Relaxed structures: CaAuZn3

Films of CaAuZn3 with (100) faces were cut to different thicknesses. Each has the bulk's composition, and bare surfaces. The in-plane lattice was held at the bulk's, and all atoms relaxed.

CaAuZn3 (I4mm), relaxed in PBEsol:
{"group": "I4mm", "cell": {"a": 4.089, "c": 11.266}, "sites": [["Au", "2a", 0, 0, 0.6075], ["Ca", "2a", 0, 0, 0.9991], ["Zn", "2a", 0, 0, 0.3837], ["Zn", "4b", 0, 0.5, 0.2525]]}

The (100) surface of CaAuZn3 (I4mm), 4.1 Å film, relaxed in r2SCAN:
10
Lattice="11.2294 0 0 0 4.139 0 0 0 15.0345" pbc="T T F"
Zn 10.042 2.069 6.091
Zn 8.598 0 6.326
Ca 5.359 2.069 6.749
Au 1.242 2.069 6.797
Zn 2.78 0 6.994
Zn 8.395 2.069 8.04
Au 6.857 0 8.237
Ca 10.974 0 8.286
Zn 2.983 2.069 8.709
Zn 4.428 0 8.944

The (100) surface of CaAuZn3 (I4mm), 4.1 Å film, relaxed in PBEsol:
10
Lattice="11.266 0 0 0 4.0886 0 0 0 15.0345" pbc="T T F"
Zn 10.089 2.044 6.065
Zn 8.6 0 6.336
Au 1.245 2.044 6.761
Ca 5.385 2.044 6.799
Zn 2.795 0 6.986
Zn 8.428 2.044 8.048
Ca 11.018 0 8.235
Au 6.878 0 8.274
Zn 2.967 2.044 8.699
Zn 4.456 0 8.97

The (100) surface of CaAuZn3 (I4mm), 6.1 Å film, relaxed in r2SCAN:
15
Lattice="11.2294 0 0 0 4.139 0 0 0 17.0691" pbc="T T F"
Zn 2.791 0 6.534
Au 1.233 2.069 6.51
Zn 9.923 2.069 6.457
Ca 5.602 2.069 6.626
Zn 8.494 0 6.683
Ca 0.053 0 8.535
Zn 4.247 0 8.535
Au 6.739 0 8.535
Zn 2.89 2.069 8.535
Zn 8.435 2.069 8.535
Zn 8.494 0 10.386
Ca 5.602 2.069 10.443
Zn 2.791 0 10.535
Au 1.233 2.069 10.559
Zn 9.923 2.069 10.612

The (100) surface of CaAuZn3 (I4mm), 6.1 Å film, relaxed in PBEsol:
15
Lattice="11.266 0 0 0 4.0886 0 0 0 17.0691" pbc="T T F"
Zn 9.956 2.044 6.433
Zn 2.77 0 6.605
Zn 8.507 0 6.647
Au 1.212 2.044 6.558
Ca 5.644 2.044 6.649
Ca 0.003 0 8.535
Zn 4.314 0 8.535
Au 6.798 0 8.535
Zn 2.919 2.044 8.535
Zn 8.493 2.044 8.535
Zn 8.507 0 10.422
Ca 5.644 2.044 10.42
Zn 2.77 0 10.464
Au 1.212 2.044 10.511
Zn 9.956 2.044 10.636

The (100) surface of CaAuZn3 (I4mm), 8.1 Å film, relaxed in r2SCAN:
20
Lattice="11.2294 0 0 0 4.139 0 0 0 19.1036" pbc="T T F"
Zn 10.091 2.069 6.446
Zn 2.898 0 6.479
Zn 8.619 0 6.648
Au 1.387 2.069 6.59
Ca 5.319 2.069 6.589
Au 6.663 0 8.301
Zn 8.332 2.069 8.346
Ca 0.14 0 8.552
Zn 4.194 0 8.706
Zn 2.786 2.069 8.864
Zn 8.401 0 10.239
Zn 9.809 2.069 10.398
Ca 5.755 2.069 10.551
Zn 2.717 0 10.757
Au 1.048 2.069 10.803
Au 7.001 0 12.513
Ca 10.934 0 12.515
Zn 3.004 2.069 12.456
Zn 8.513 2.069 12.625
Zn 4.477 0 12.657

The (100) surface of CaAuZn3 (I4mm), 8.1 Å film, relaxed in PBEsol:
20
Lattice="11.266 0 0 0 4.0886 0 0 0 19.1036" pbc="T T F"
Zn 10.113 2.044 6.446
Zn 2.897 0 6.592
Zn 8.615 0 6.634
Au 1.361 2.044 6.592
Ca 5.343 2.044 6.64
Au 6.71 0 8.339
Zn 8.373 2.044 8.371
Ca 0.126 0 8.539
Zn 4.252 0 8.734
Zn 2.805 2.044 8.818
Zn 8.438 0 10.286
Zn 9.885 2.044 10.369
Ca 5.759 2.044 10.565
Zn 2.74 0 10.732
Au 1.077 2.044 10.764
Au 6.993 0 12.512
Ca 10.976 0 12.464
Zn 2.982 2.044 12.47
Zn 8.53 2.044 12.512
Zn 4.48 0 12.658
